Na2PdF4 (P4/mmm)

Na2PdF4 was modelled from Cs2PdF4 (P4/mmm) by replacing Cs by Na.

How was it computed?
We optimised the atoms and lattice with plane-wave HSE06 in VASP, keeping the symmetry. For comparison we relaxed it with r2SCAN (VASP) and the machine-learned potential PET-MAD-S 1.6.

Computing times, on virtual CPUs of a shared Intel Xeon server
Method | k-points | One run
HSE06 (VASP) | 3×3×5 | 8.1 min on 4 CPUs
r2SCAN (VASP) | 5×5×9 | 2.3 min on 1 CPU
LAK (VASP) | 5×5×9 | 2.9 min on 1 CPU
rMGGAC (VASP) | 5×5×9 | 4.3 min on 1 CPU
r2SCANh (VASP) | 3×3×5 | 4.1 min on 12 CPUs
PET-MAD-S 1.6 | n/a | under 1 s on 1 CPU
One run is the wall time to compute the 7-atom cell from scratch, at fixed geometry with those k-points, plus any analysis of its bands, orbitals and charges, which differs between methods. Semilocal runs correct the energies, forces and stresses of HSE06 (VASP) and r2SCANh (VASP) for a coarse k-mesh, and a single run's time leaves them out.

A machine-learned potential finds that this structure, once disturbed, distorts and gains at least 52 meV per atom. The HSE06 k-mesh is coarse, which can put its gap about 0.05 eV off.

What does the calculation predict?
Band gap (eV): HSE06 gives 2.93, r2SCAN gives 0.94
Formation energy (eV/atom): HSE06 gives −2.210, r2SCAN gives −2.286, PET-MAD-S 1.6 gives −2.292
Volume per atom (Å³): HSE06 gives 14.47, r2SCAN gives 13.66, PET-MAD-S 1.6 gives 13.54
Bulk modulus (GPa): PET-MAD-S 1.6 gives 34

In HSE06 the gap is indirect. PBEsol+DMFT in the program w2dynamics has no result, as its Monte Carlo chains stayed in different states.

What has been measured?
A sample of this composition has been made, with a cell that fits P21/c (Bachmann et al., 1991).

What is known of its stability?
At 0 K, PBEsol in the program VASP finds it unstable, with imaginary vibration at the zone centre (down to 59i cm⁻¹).

Where are the atoms?
The crystal is tetragonal (P4/mmm). Its primitive cell in JSON:
{"lattice_angstrom": [[5.7029, 0.0, 0.0], [0.0, 5.7029, 0.0], [0.0, 0.0, 3.1141]], "species": ["F", "F", "F", "F", "Pd", "Na", "Na"], "fractional": [[0.2421, 0.2421, 0.0], [0.7579, 0.7579, 0.0], [0.7579, 0.2421, 0.0], [0.2421, 0.7579, 0.0], [0.0, 0.0, 0.0], [0.0, 0.5, 0.5], [0.5, 0.0, 0.5]]}